Relaxed structures: TaNb2N3

In TaNb2N3, every Ta atom was replaced by Ti, V or Mo. Each began in the structure of TaNb2N3, and the atoms and the lattice relaxed within its symmetry.

TaNb2N3 (Cm), relaxed in BEEF-vdW (VASP):
{"group": "Cm", "cell": {"a": 7.734, "b": 2.96, "c": 5.888, "beta": 102.06}, "sites": [["N", "2a", 0.1113, 0, 0.7757], ["N", "2a", 0.2771, 0.5, 0.4437], ["N", "2a", 0.445, 0, 0.1139], ["Nb", "2a", 0.2222, 0.5, 0.0544], ["Nb", "2a", 0.3893, 0, 0.7227], ["Ta", "2a", 0.0552, 0, 0.3896]]}

TiNb2N3 (Cm), relaxed in PBEsol (our DFT code):
{"group": "Cm", "cell": {"a": 7.535, "b": 2.915, "c": 5.763, "beta": 103.12}, "sites": [["N", "2a", 0.1111, 0, 0.7758], ["N", "2a", 0.2768, 0.5, 0.444], ["N", "2a", 0.4453, 0, 0.1136], ["Nb", "2a", 0.2239, 0.5, 0.0596], ["Nb", "2a", 0.3871, 0, 0.7187], ["Ti", "2a", 0.0558, 0, 0.3884]]}

TiNb2N3 (Cm), relaxed in BEEF-vdW (VASP):
{"group": "Cm", "cell": {"a": 7.618, "b": 2.946, "c": 5.826, "beta": 103.1}, "sites": [["N", "2a", 0.111, 0, 0.776], ["N", "2a", 0.277, 0.5, 0.4442], ["N", "2a", 0.4451, 0, 0.1131], ["Nb", "2a", 0.2239, 0.5, 0.0595], ["Nb", "2a", 0.387, 0, 0.7189], ["Ti", "2a", 0.0559, 0, 0.3882]]}

VNb2N3 (Cm), relaxed in r2SCAN (our DFT code):
{"group": "Cm", "cell": {"a": 7.511, "b": 2.898, "c": 5.727, "beta": 102.49}, "sites": [["N", "2a", 0.1104, 0, 0.7729], ["N", "2a", 0.2738, 0.5, 0.4425], ["N", "2a", 0.4483, 0, 0.1195], ["Nb", "2a", 0.2232, 0.5, 0.0627], ["Nb", "2a", 0.3879, 0, 0.7152], ["V", "2a", 0.0564, 0, 0.3872]]}

VNb2N3 (Cm), relaxed in PBEsol (our DFT code):
{"group": "Cm", "cell": {"a": 7.466, "b": 2.879, "c": 5.691, "beta": 102.52}, "sites": [["N", "2a", 0.1106, 0, 0.7721], ["N", "2a", 0.2735, 0.5, 0.4426], ["N", "2a", 0.4484, 0, 0.1202], ["Nb", "2a", 0.2232, 0.5, 0.0621], ["Nb", "2a", 0.388, 0, 0.7155], ["V", "2a", 0.0562, 0, 0.3875]]}

VNb2N3 (Cm), relaxed in BEEF-vdW (VASP):
{"group": "Cm", "cell": {"a": 7.545, "b": 2.91, "c": 5.752, "beta": 102.45}, "sites": [["N", "2a", 0.1105, 0, 0.7731], ["N", "2a", 0.2741, 0.5, 0.4427], ["N", "2a", 0.448, 0, 0.119], ["Nb", "2a", 0.2232, 0.5, 0.0625], ["Nb", "2a", 0.3879, 0, 0.7154], ["V", "2a", 0.0563, 0, 0.3873]]}

MoNb2N3 (Cm), relaxed in PBEsol (our DFT code):
{"group": "Cm", "cell": {"a": 7.585, "b": 2.91, "c": 5.78, "beta": 102.19}, "sites": [["Mo", "2a", 0.0547, 0, 0.3888], ["N", "2a", 0.1126, 0, 0.7779], ["N", "2a", 0.2765, 0.5, 0.4438], ["N", "2a", 0.4447, 0, 0.1117], ["Nb", "2a", 0.2217, 0.5, 0.0588], ["Nb", "2a", 0.3898, 0, 0.719]]}

MoNb2N3 (Cm), relaxed in BEEF-vdW (VASP):
{"group": "Cm", "cell": {"a": 7.668, "b": 2.941, "c": 5.841, "beta": 102.1}, "sites": [["Mo", "2a", 0.0548, 0, 0.3886], ["N", "2a", 0.1126, 0, 0.7788], ["N", "2a", 0.277, 0.5, 0.444], ["N", "2a", 0.4443, 0, 0.1106], ["Nb", "2a", 0.2217, 0.5, 0.0589], ["Nb", "2a", 0.3897, 0, 0.719]]}

VNb2N3 (Cm), held on the lattice of TaNb2N3, relaxed in r2SCAN (our DFT code):
{"group": "Cm", "cell": {"a": 7.696, "b": 2.947, "c": 5.862, "beta": 102.13}, "sites": [["N", "2a", 0.1102, 0, 0.7741], ["N", "2a", 0.2745, 0.5, 0.4424], ["N", "2a", 0.4481, 0, 0.1183], ["Nb", "2a", 0.2229, 0.5, 0.0632], ["Nb", "2a", 0.3876, 0, 0.7154], ["V", "2a", 0.0567, 0, 0.3866]]}

VNb2N3 (Cm), held on the lattice of TaNb2N3, relaxed in PBEsol (our DFT code):
{"group": "Cm", "cell": {"a": 7.651, "b": 2.931, "c": 5.829, "beta": 102.16}, "sites": [["N", "2a", 0.1103, 0, 0.7733], ["N", "2a", 0.2743, 0.5, 0.4425], ["N", "2a", 0.4481, 0, 0.1189], ["Nb", "2a", 0.223, 0.5, 0.0627], ["Nb", "2a", 0.3878, 0, 0.7156], ["V", "2a", 0.0565, 0, 0.387]]}

VNb2N3 (Cm), held on the lattice of TaNb2N3, relaxed in BEEF-vdW (VASP):
{"group": "Cm", "cell": {"a": 7.734, "b": 2.96, "c": 5.888, "beta": 102.06}, "sites": [["N", "2a", 0.1103, 0, 0.7742], ["N", "2a", 0.2747, 0.5, 0.4425], ["N", "2a", 0.4478, 0, 0.1179], ["Nb", "2a", 0.2229, 0.5, 0.0629], ["Nb", "2a", 0.3877, 0, 0.7157], ["V", "2a", 0.0566, 0, 0.3868]]}
